Relaxed structures: Mo4S3Se2Te3

In Mo4S3Se2Te3, every Mo atom was replaced by Re or Pt. Each began in the structure of Mo4S3Se2Te3, and the atoms and the lattice relaxed within its symmetry.

Re4S3Se2Te3 (P3m1), spin-polarized, unstable to distortion according to a learned potential, relaxed in PBE+D3(BJ) (GPAW):
{"group": "P3m1", "cell": {"a": 3.275, "c": 25.465}, "sites": [["Re", "1b", "1/3", "2/3", 0.3624], ["Re", "1b", "1/3", "2/3", 0.8784], ["Re", "1c", "2/3", "1/3", 0.1283], ["Re", "1c", "2/3", "1/3", 0.6166], ["S", "1b", "1/3", "2/3", 0.0716], ["S", "1b", "1/3", "2/3", 0.5598], ["S", "1c", "2/3", "1/3", 0.3069], ["Se", "1b", "1/3", "2/3", 0.1947], ["Se", "1b", "1/3", "2/3", 0.6831], ["Te", "1c", "2/3", "1/3", 0.4423], ["Te", "1c", "2/3", "1/3", 0.802], ["Te", "1c", "2/3", "1/3", 0.954]]}
